Computed properties of CdRe2O8 (P-3m1)

CdRe2O8 was derived from ZnRe2O8 (P-3) by replacing Zn by Cd.

Structure relaxed by r2SCAN+D3(BJ) in our DFT code. Also run on that structure: G0W0@PBE (VASP). Relaxed separately: rVV10 (our DFT code).

Computing times, on virtual CPUs of a shared Intel Xeon (Granite Rapids) server
Method | k-points | One run
r2SCAN+D3(BJ) (our DFT code) | 5×5×4 | 38 s on 1 CPU
r2SCAN+D3(BJ) (VASP) | 5×5×4 | not given
rVV10 (our DFT code) | 5×5×4 | 35 s on 1 CPU
r2SCAN (Quantum ESPRESSO) | 5×5×4 | not given
HSE06@PBE (GPAW) | 3×3×2 | not given
G0W0@PBE (VASP) | 2×2×2 | not given
One run is the wall time to compute the 11-atom cell from scratch, at fixed geometry with those k-points, plus any analysis of its bands, orbitals and charges, which differs between methods.

The cell's proportions changed by 32% as it relaxed. Relaxed with r2SCAN+D3(BJ) (VASP) in place of r2SCAN+D3(BJ) (our DFT code), this cell has proportions that differ by 3%, so its geometry is uncertain. The G0W0@PBE gap is rough, as its k-mesh is coarse. Spin-orbit coupling is left out of the properties listed below, though the crystal holds Re.

Property | r2SCAN+D3(BJ) | G0W0@PBE | rVV10
Band gap (eV) | 4.60 | 6.69 | 4.01
Formation energy (eV/atom) | −1.706 | n/a | −1.721
Volume per atom (Å³) | 15.36 | n/a | 15.55
Bulk modulus (GPa) | n/a | n/a | 27
Harmonic-mean electron mass (m_e) | 4.225 | n/a | n/a

In r2SCAN+D3(BJ) the gap is nearly direct; the valence edge is mainly O p; the conduction edge is mainly Re d and O p. In VASP, r2SCAN+D3(BJ) gives a harmonic-mean electron mass of 4.588 m_e. The machine-learned potential MACE-MPA-0+D3(BJ) disagrees on the volume per atom, giving 17.83 Å³.

At 0 K, rVV10 finds no imaginary vibration at the zone centre, though the machine-learned potential MACE-MPA-0+D3(BJ) finds it unstable, with imaginary vibration at the zone centre (down to 28i cm⁻¹).

data_CdRe2O8
_symmetry_space_group_name_H-M 'P-3m1'
_symmetry_Int_Tables_number 164
_cell_length_a 6.202
_cell_length_b 6.202
_cell_length_c 5.074
_cell_angle_alpha 90
_cell_angle_beta 90
_cell_angle_gamma 120
loop_
_atom_site_label
_atom_site_fract_x
_atom_site_fract_y
_atom_site_fract_z
O1 0.3333 0.6667 0.1704
O2 0.3594 0.1797 0.2692
Cd1 0 0 0.5
Re1 0.6667 0.3333 0.1662